Relaxed structures: Ba2ZnHgO4

In Ba2ZnHgO4, every Zn atom was replaced by Mg, Co or Sr. Each began in the structure of Ba2ZnHgO4, and the atoms and the lattice relaxed within its symmetry.

Ba2ZnHgO4 (P2/m), relaxed in PBEsol (VASP):
{"group": "P2/m", "cell": {"a": 6.666, "b": 4.088, "c": 7.085, "beta": 110.61}, "sites": [["Ba", "1a", 0, 0, 0], ["Ba", "1f", 0, 0.5, 0.5], ["Hg", "1g", 0.5, 0, 0.5], ["O", "2m", 0.1852, 0, 0.3933], ["O", "2n", 0.2179, 0.5, 0.907], ["Zn", "1e", 0.5, 0.5, 0]]}

Ba2ZnHgO4 (P2/m), relaxed in SCAN+rVV10 (VASP):
{"group": "P2/m", "cell": {"a": 6.691, "b": 4.092, "c": 7.097, "beta": 110.69}, "sites": [["Ba", "1a", 0, 0, 0], ["Ba", "1f", 0, 0.5, 0.5], ["Hg", "1g", 0.5, 0, 0.5], ["O", "2m", 0.1873, 0, 0.3944], ["O", "2n", 0.2194, 0.5, 0.9076], ["Zn", "1e", 0.5, 0.5, 0]]}

Ba2ZnHgO4 (P2/m), relaxed in r2SCAN (GPAW):
{"group": "P2/m", "cell": {"a": 6.734, "b": 4.136, "c": 7.179, "beta": 110.7}, "sites": [["Ba", "1a", 0, 0, 0], ["Ba", "1f", 0, 0.5, 0.5], ["Hg", "1g", 0.5, 0, 0.5], ["O", "2m", 0.1888, 0, 0.3942], ["O", "2n", 0.2216, 0.5, 0.9081], ["Zn", "1e", 0.5, 0.5, 0]]}

Ba2MgHgO4 (P2/m), relaxed in r2SCAN (GPAW):
{"group": "P2/m", "cell": {"a": 6.895, "b": 4.11, "c": 7.082, "beta": 110.12}, "sites": [["Ba", "1a", 0, 0, 0], ["Ba", "1f", 0, 0.5, 0.5], ["Hg", "1g", 0.5, 0, 0.5], ["Mg", "1e", 0.5, 0.5, 0], ["O", "2m", 0.1973, 0, 0.4004], ["O", "2n", 0.2168, 0.5, 0.9057]]}

Ba2CoHgO4 (P2/m), spin-polarized, relaxed in r2SCAN (GPAW):
{"group": "P2/m", "cell": {"a": 6.661, "b": 4.172, "c": 7.214, "beta": 111.18}, "sites": [["Ba", "1a", 0, 0, 0], ["Ba", "1f", 0, 0.5, 0.5], ["Co", "1e", 0.5, 0.5, 0], ["Hg", "1g", 0.5, 0, 0.5], ["O", "2m", 0.1836, 0, 0.3925], ["O", "2n", 0.2211, 0.5, 0.9101]]}

Ba2SrHgO4 (P2/m), unstable to distortion according to a learned potential, relaxed in SCAN+rVV10 (VASP):
{"group": "P2/m", "cell": {"a": 6.245, "b": 3.979, "c": 6.274, "beta": 102.69}, "sites": [["Ba", "1a", 0, 0, 0], ["Ba", "1e", 0.5, 0.5, 0], ["Hg", "1g", 0.5, 0, 0.5], ["O", "2m", 0.2711, 0, 0.7059], ["O", "2n", 0.2061, 0.5, 0.2186], ["Sr", "1f", 0, 0.5, 0.5]]}

Ba2SrHgO4 (P2/m), unstable to distortion according to a learned potential, relaxed in r2SCAN (GPAW):
{"group": "P2/m", "cell": {"a": 6.305, "b": 4.012, "c": 6.321, "beta": 102.65}, "sites": [["Ba", "1a", 0, 0, 0], ["Ba", "1e", 0.5, 0.5, 0], ["Hg", "1g", 0.5, 0, 0.5], ["O", "2m", 0.2731, 0, 0.7069], ["O", "2n", 0.2062, 0.5, 0.2222], ["Sr", "1f", 0, 0.5, 0.5]]}
